V3CuAg (Cmcm)

This crystal was built from V3Au2 (I4/mmm) by replacing Au by Ag, then replacing 50% of the Ag by Cu in an ordered pattern.

The DFT code relaxed the cell in r2SCAN, with the DFT code's soft PAW datasets, plane waves to 500 eV, Gaussian smearing of 0.1 eV. A copy was also relaxed with the hybrid HSE06 and PBEsol.

Computing times, on virtual CPUs of a shared AMD EPYC server
Method | k-points | One run
r2SCAN | 8×8×8 | 1.8 min on 1 CPU
PBEsol | 8×8×8 | 94 s on 1 CPU
r2SCAN+SOC | 8×8×8 | 98 s on 4 CPUs
HSE06 | 8×8×8 | 48 s on 16 CPUs
PBEsol+DMFT (w2dynamics) | 8×8×8 | not given
One run is the wall time to compute the 10-atom cell from scratch, at fixed geometry with those k-points, plus any analysis of its bands, orbitals and charges, which differs between methods. DMFT's k-points and times are for primitive cells, which can have fewer atoms, and one run covers its bands and all the iterations of its loop.

HSE06 tends to make a metal's bands too wide and its moments too large, so a GGA is often nearer to measurement. The density of states is a broadened average over interpolated bands, and can be 20% or more from the value at the Fermi level itself.

Property | Method and value
Formation energy (eV/atom) | r2SCAN gives 0.141, HSE06 gives 0.155, PBEsol gives 0.122
Volume per atom (Å³) | r2SCAN gives 13.71, HSE06 gives 13.75, PBEsol gives 13.44
Bulk modulus (GPa) | PBEsol gives 174
Density of states within 0.4 eV of E_F (states/eV per atom) | r2SCAN gives 0.77, HSE06 gives 0.57, PBEsol gives 0.81
Shear modulus (GPa) | PBEsol gives 56
Debye temperature from elasticity (K) | PBEsol gives 373

It has no band gap in r2SCAN, and the states at the Fermi level are mainly V d. It has none in HSE06 either. Dynamical mean-field theory (PBEsol+DMFT in w2dynamics; U = 4.9 eV and J = 0.64 eV on V d) describes the paramagnet at 600 K. Such results depend on U and J. The paramagnet is a Fermi liquid. It has a mass enhancement of 1.3 and no large unscreened d moment.

At 0 K, r2SCAN finds no imaginary vibration at the zone centre. In r2SCAN it is unstable against its elements.

{"space_group": "Cmcm (No. 63)", "abc_angstrom": [4.296, 14.721, 4.336], "angles": [90, 90, 90], "sites": [["V", "4c", 0, 0.2479, 0.75], ["V", "4c", 0, 0.1581, 0.25], ["V", "4c", 0, 0.3415, 0.25], ["Cu", "4c", 0, 0.0544, 0.75], ["Ag", "4c", 0, 0.551, 0.25]]}